Relaxed structures: MgC2

In MgC2, one Mg atom in 16 was replaced by Ti, Co or Au. All runs used one cell of 48 atoms, in which the atoms and the lattice relaxed.

Ti substituting for Mg in MgC2 (P42/mnm), 1 in 16, spin-polarized, relaxed in HSE06:
{"group": "Immm", "cell": {"a": 9.814, "b": 11.1, "c": 11.138}, "sites": [["C", "4i", 0, 0, 0.1968], ["C", "4i", 0, 0, 0.3084], ["C", "4j", 0, 0.5, 0.1946], ["C", "4j", 0, 0.5, 0.3062], ["C", "8l", 0, 0.2411, 0.0559], ["C", "8l", 0, 0.2501, 0.4442], ["C", "8n", 0.2415, 0.0563, 0], ["C", "8n", 0.2481, 0.444, 0], ["C", "16o", 0.2499, 0.3059, 0.2495], ["Mg", "2b", 0, 0.5, 0.5], ["Mg", "2c", 0, 0, 0.5], ["Mg", "2d", 0, 0.5, 0], ["Mg", "8l", 0, 0.2408, 0.2501], ["Mg", "8m", 0.2471, 0.5, 0.2476], ["Mg", "8n", 0.2485, 0.2494, 0], ["Ti", "2a", 0, 0, 0]]}

Ti substituting for Mg in MgC2 (P42/mnm), 1 in 16, spin-polarized, relaxed in PBEsol:
{"group": "Immm", "cell": {"a": 9.709, "b": 11.081, "c": 11.102}, "sites": [["C", "4i", 0, 0, 0.1942], ["C", "4i", 0, 0, 0.3075], ["C", "4j", 0, 0.5, 0.194], ["C", "4j", 0, 0.5, 0.3069], ["C", "8l", 0, 0.2363, 0.0567], ["C", "8l", 0, 0.2502, 0.4435], ["C", "8n", 0.2379, 0.0571, 0], ["C", "8n", 0.2479, 0.4434, 0], ["C", "16o", 0.25, 0.1935, 0.2502], ["Mg", "2b", 0, 0.5, 0.5], ["Mg", "2c", 0, 0, 0.5], ["Mg", "2d", 0, 0.5, 0], ["Mg", "8l", 0, 0.2393, 0.2501], ["Mg", "8m", 0.2474, 0.5, 0.2483], ["Mg", "8n", 0.2486, 0.2493, 0], ["Ti", "2a", 0, 0, 0]]}

Ti substituting for Mg in MgC2 (P42/mnm), 1 in 16, spin-polarized, relaxed in r2SCAN:
{"group": "Immm", "cell": {"a": 9.78, "b": 11.122, "c": 11.153}, "sites": [["C", "4i", 0, 0, 0.196], ["C", "4i", 0, 0, 0.3079], ["C", "4j", 0, 0.5, 0.1946], ["C", "4j", 0, 0.5, 0.3063], ["C", "8l", 0, 0.241, 0.056], ["C", "8l", 0, 0.2499, 0.4441], ["C", "8n", 0.2406, 0.0564, 0], ["C", "8n", 0.2482, 0.444, 0], ["C", "16o", 0.25, 0.306, 0.2494], ["Mg", "2b", 0, 0.5, 0.5], ["Mg", "2c", 0, 0, 0.5], ["Mg", "2d", 0, 0.5, 0], ["Mg", "8l", 0, 0.24, 0.2501], ["Mg", "8m", 0.2468, 0.5, 0.2468], ["Mg", "8n", 0.2485, 0.2494, 0], ["Ti", "2a", 0, 0, 0]]}

Ti substituting for Mg in MgC2 (P42/mnm), 1 in 16, spin-polarized, relaxed in r2SCAN+rVV10:
{"group": "Immm", "cell": {"a": 9.735, "b": 11.102, "c": 11.133}, "sites": [["C", "4i", 0, 0, 0.1958], ["C", "4i", 0, 0, 0.308], ["C", "4j", 0, 0.5, 0.1945], ["C", "4j", 0, 0.5, 0.3064], ["C", "8l", 0, 0.2411, 0.0561], ["C", "8l", 0, 0.2501, 0.444], ["C", "8n", 0.2406, 0.0565, 0], ["C", "8n", 0.2483, 0.4439, 0], ["C", "16o", 0.25, 0.3061, 0.2494], ["Mg", "2b", 0, 0.5, 0.5], ["Mg", "2c", 0, 0, 0.5], ["Mg", "2d", 0, 0.5, 0], ["Mg", "8l", 0, 0.2408, 0.2501], ["Mg", "8m", 0.2472, 0.5, 0.2468], ["Mg", "8n", 0.2487, 0.2494, 0], ["Ti", "2a", 0, 0, 0]]}

Co substituting for Mg in MgC2 (P42/mnm), 1 in 16, spin-polarized, relaxed in HSE06:
{"group": "Immm", "cell": {"a": 9.781, "b": 10.995, "c": 11.146}, "sites": [["C", "4g", 0, 0.1769, 0], ["C", "4g", 0, 0.2905, 0], ["C", "4h", 0, 0.1952, 0.5], ["C", "4h", 0, 0.308, 0.5], ["C", "8l", 0, 0.0564, 0.2607], ["C", "8l", 0, 0.4436, 0.2546], ["C", "8m", 0.2299, 0, 0.0561], ["C", "8m", 0.2446, 0.5, 0.0558], ["C", "16o", 0.2496, 0.25, 0.1943], ["Co", "2a", 0, 0, 0], ["Mg", "2b", 0, 0.5, 0.5], ["Mg", "2c", 0, 0, 0.5], ["Mg", "2d", 0, 0.5, 0], ["Mg", "8l", 0, 0.2497, 0.255], ["Mg", "8m", 0.2461, 0, 0.2499], ["Mg", "8n", 0.2455, 0.2499, 0]]}

Co substituting for Mg in MgC2 (P42/mnm), 1 in 16, spin-polarized, relaxed in PBEsol:
{"group": "Immm", "cell": {"a": 9.677, "b": 10.963, "c": 11.123}, "sites": [["C", "4g", 0, 0.1727, 0], ["C", "4g", 0, 0.2883, 0], ["C", "4h", 0, 0.1946, 0.5], ["C", "4h", 0, 0.3087, 0.5], ["C", "8l", 0, 0.0571, 0.2584], ["C", "8l", 0, 0.443, 0.2544], ["C", "8m", 0.2238, 0, 0.0569], ["C", "8m", 0.2447, 0.5, 0.0564], ["C", "16o", 0.2497, 0.2499, 0.1937], ["Co", "2a", 0, 0, 0], ["Mg", "2b", 0, 0.5, 0.5], ["Mg", "2c", 0, 0, 0.5], ["Mg", "2d", 0, 0.5, 0], ["Mg", "8l", 0, 0.2497, 0.2466], ["Mg", "8m", 0.2465, 0, 0.2496], ["Mg", "8n", 0.2476, 0.2501, 0]]}

Co substituting for Mg in MgC2 (P42/mnm), 1 in 16, spin-polarized, relaxed in r2SCAN:
{"group": "Immm", "cell": {"a": 9.744, "b": 11.008, "c": 11.168}, "sites": [["C", "4g", 0, 0.1747, 0], ["C", "4g", 0, 0.2888, 0], ["C", "4h", 0, 0.1952, 0.5], ["C", "4h", 0, 0.3081, 0.5], ["C", "8l", 0, 0.0564, 0.2604], ["C", "8l", 0, 0.4436, 0.2546], ["C", "8m", 0.2282, 0, 0.0562], ["C", "8m", 0.2444, 0.5, 0.0558], ["C", "16o", 0.2496, 0.25, 0.1942], ["Co", "2a", 0, 0, 0], ["Mg", "2b", 0, 0.5, 0.5], ["Mg", "2c", 0, 0, 0.5], ["Mg", "2d", 0, 0.5, 0], ["Mg", "8l", 0, 0.2497, 0.2529], ["Mg", "8m", 0.2462, 0, 0.2498], ["Mg", "8n", 0.2459, 0.2501, 0]]}

Co substituting for Mg in MgC2 (P42/mnm), 1 in 16, spin-polarized, relaxed in r2SCAN+rVV10:
{"group": "Immm", "cell": {"a": 9.7, "b": 10.988, "c": 11.147}, "sites": [["C", "4g", 0, 0.1747, 0], ["C", "4g", 0, 0.2891, 0], ["C", "4h", 0, 0.195, 0.5], ["C", "4h", 0, 0.3082, 0.5], ["C", "8l", 0, 0.0566, 0.2597], ["C", "8l", 0, 0.4434, 0.2542], ["C", "8m", 0.2286, 0, 0.0563], ["C", "8m", 0.2448, 0.5, 0.0559], ["C", "16o", 0.2496, 0.2499, 0.1941], ["Co", "2a", 0, 0, 0], ["Mg", "2b", 0, 0.5, 0.5], ["Mg", "2c", 0, 0, 0.5], ["Mg", "2d", 0, 0.5, 0], ["Mg", "8l", 0, 0.2497, 0.2513], ["Mg", "8m", 0.2464, 0, 0.2498], ["Mg", "8n", 0.2468, 0.2501, 0]]}

Au substituting for Mg in MgC2 (P42/mnm), 1 in 16, spin-polarized, relaxed in HSE06:
{"group": "Immm", "cell": {"a": 9.947, "b": 11.031, "c": 11.174}, "sites": [["Au", "2a", 0, 0, 0], ["C", "4g", 0, 0.1851, 0], ["C", "4g", 0, 0.2977, 0], ["C", "4h", 0, 0.1946, 0.5], ["C", "4h", 0, 0.307, 0.5], ["C", "8l", 0, 0.0562, 0.2689], ["C", "8l", 0, 0.4438, 0.2513], ["C", "8m", 0.2448, 0.5, 0.0557], ["C", "8m", 0.2487, 0.5, 0.444], ["C", "16o", 0.2497, 0.2512, 0.1944], ["Mg", "2b", 0, 0.5, 0.5], ["Mg", "2c", 0, 0, 0.5], ["Mg", "2d", 0, 0.5, 0], ["Mg", "8l", 0, 0.2501, 0.2652], ["Mg", "8m", 0.2487, 0, 0.2501], ["Mg", "8n", 0.2463, 0.2574, 0]]}

Au substituting for Mg in MgC2 (P42/mnm), 1 in 16, spin-polarized, relaxed in PBEsol:
{"group": "Immm", "cell": {"a": 9.859, "b": 11.015, "c": 11.157}, "sites": [["Au", "2a", 0, 0, 0], ["C", "4g", 0, 0.1837, 0], ["C", "4g", 0, 0.2976, 0], ["C", "4h", 0, 0.1939, 0.5], ["C", "4h", 0, 0.3075, 0.5], ["C", "8l", 0, 0.0568, 0.2688], ["C", "8l", 0, 0.4432, 0.2506], ["C", "8m", 0.2452, 0.5, 0.0562], ["C", "8m", 0.249, 0.5, 0.4434], ["C", "16o", 0.2498, 0.2514, 0.1938], ["Mg", "2b", 0, 0.5, 0.5], ["Mg", "2c", 0, 0, 0.5], ["Mg", "2d", 0, 0.5, 0], ["Mg", "8l", 0, 0.2501, 0.2633], ["Mg", "8m", 0.2485, 0, 0.25], ["Mg", "8n", 0.2476, 0.2585, 0]]}

Au substituting for Mg in MgC2 (P42/mnm), 1 in 16, spin-polarized, relaxed in r2SCAN:
{"group": "Immm", "cell": {"a": 9.927, "b": 11.049, "c": 11.196}, "sites": [["Au", "2a", 0, 0, 0], ["C", "4g", 0, 0.1846, 0], ["C", "4g", 0, 0.2974, 0], ["C", "4h", 0, 0.1945, 0.5], ["C", "4h", 0, 0.307, 0.5], ["C", "8l", 0, 0.0563, 0.269], ["C", "8l", 0, 0.4437, 0.2511], ["C", "8m", 0.2448, 0.5, 0.0557], ["C", "8m", 0.2478, 0.5, 0.444], ["C", "16o", 0.2498, 0.2513, 0.1943], ["Mg", "2b", 0, 0.5, 0.5], ["Mg", "2c", 0, 0, 0.5], ["Mg", "2d", 0, 0.5, 0], ["Mg", "8l", 0, 0.2502, 0.2661], ["Mg", "8m", 0.2488, 0, 0.25], ["Mg", "8n", 0.246, 0.2581, 0]]}

Au substituting for Mg in MgC2 (P42/mnm), 1 in 16, spin-polarized, relaxed in r2SCAN+rVV10:
{"group": "Immm", "cell": {"a": 9.876, "b": 11.032, "c": 11.174}, "sites": [["Au", "2a", 0, 0, 0], ["C", "4g", 0, 0.1846, 0], ["C", "4g", 0, 0.2977, 0], ["C", "4h", 0, 0.1943, 0.5], ["C", "4h", 0, 0.3071, 0.5], ["C", "8l", 0, 0.0564, 0.2683], ["C", "8l", 0, 0.4436, 0.2505], ["C", "8m", 0.2451, 0.5, 0.0558], ["C", "8m", 0.2477, 0.5, 0.4439], ["C", "16o", 0.2497, 0.2512, 0.1942], ["Mg", "2b", 0, 0.5, 0.5], ["Mg", "2c", 0, 0, 0.5], ["Mg", "2d", 0, 0.5, 0], ["Mg", "8l", 0, 0.2501, 0.2641], ["Mg", "8m", 0.2487, 0, 0.25], ["Mg", "8n", 0.2471, 0.258, 0]]}
